Magnetic moments of Sm2VFeO6 (P21/c)

The starting structure is Materials Project mp-1219215.

Method
VASP relaxed the atoms and the lattice in PBE+U, with PBE PAW potentials (O, V_pv, Fe_pv, Sm_3), a 520 eV cutoff, Gaussian smearing of 0.05 eV, U = 3.25 eV on V d, U = 5.3 eV on Fe d and 5×4×3 k-points along the computed cell's own vectors. r2SCAN was run once at that geometry, with no U, from the same starting spins. The spins are collinear and spin–orbit coupling is left out, so no moment has an orbital part. An atom's moment is the part within a sphere round it, so the atoms' moments needn't add up to the cell's. In a test, such moments on V to Ni lay typically 0.2 to 0.4 μB from measured ordered moments. In a test, a search of spin orders like the one below ended with antiparallel spins for three in four known antiferromagnets, and with parallel ones for seven in eight ferromagnets.

Computing times, on virtual CPUs of a shared Intel Xeon server
Method | k-points | Work | Runs | Total CPU time
PBE+U (VASP) | 5×4×3 | 1 cell of 20 atoms, relaxed | 16 | 25 h
r2SCAN (VASP) | 5×4×3 | 1 cell of 20 atoms, fixed geometry | 1 | 2.9 h
A total includes any relaxation, mostly from another method's geometry, and further runs for band edges, spin states, other properties or references, whose cells and meshes can differ.

The 4f electrons of Sm are frozen in the core, as in Sm³⁺, so no computed moment includes theirs. By Hund's rules the free ion has 0.71 μB, from spin and orbit together, and a crystal's field can lower that. The PBE+U formation energy is against the pure elements, each relaxed by the same method but with no U on V or Fe. It includes the fitted corrections of Wang et al. (2021) that the Materials Project uses: −0.687 eV for each O, −1.700 eV for each V and −2.256 eV for each Fe. In a test on known compounds, such values lay typically 0.05 eV per atom from measured enthalpies, and over 0.18 in one case of ten. It doesn't show whether the crystal is stable against other compounds.

Structure
The crystal is monoclinic, P21/c (No. 14), with a = 5.426 Å, b = 5.710 Å, c = 9.469 Å, β = 124.8°. These and the sites are of the conventional cell, and the computed one has 20 atoms.

Element | Site | Position | Spin moment in PBE+U, without the 4f electrons of Sm (μB) | Spin moment in r2SCAN, without the 4f electrons of Sm (μB)
O | 4e | 0.2518, 0.7999, 0.0541 | 0.08 | 0.10
O | 4e | 0.3570, 0.2984, 0.0537 | 0.08 | 0.09
O | 4e | 0.1456, 0.4667, 0.2494 | 0.08 | 0.09
V | 2c | 0, 0, 1/2 | −1.76 | −1.59
Fe | 2b | 1/2, 0, 0 | 4.26 | 4.03
Sm | 4e | 0.2691, 0.0635, 0.2509 | 0.00 | 0.00

Results
Property | Method and value
Net spin moment of the 20-atom cell, without the 4f electrons of Sm | PBE+U gives 6.00 μB, r2SCAN gives 6.00 μB
Formation energy | PBE+U gives −3.047 eV/atom
Volume | PBE+U gives 12.05 Å³ per atom

In PBE+U the state given has antiparallel spins that don't cancel, and a gap at the computed k-points. Its spins started with sizes of 3 μB on V and 5 μB on Fe. The crystal was first relaxed from a start with parallel spins, and two other patterns of signs were then tried at that geometry. The lower lay 30 meV per atom of Fe or V below the first state, so it was relaxed in its turn and is the one given. The first had parallel spins, with a net moment of 14.00 μB for this cell. An order that wasn't tried may lie lower. The relaxation kept the symmetry of the atoms and their starting spins. Any distortions of under 0.02 Å were then averaged out.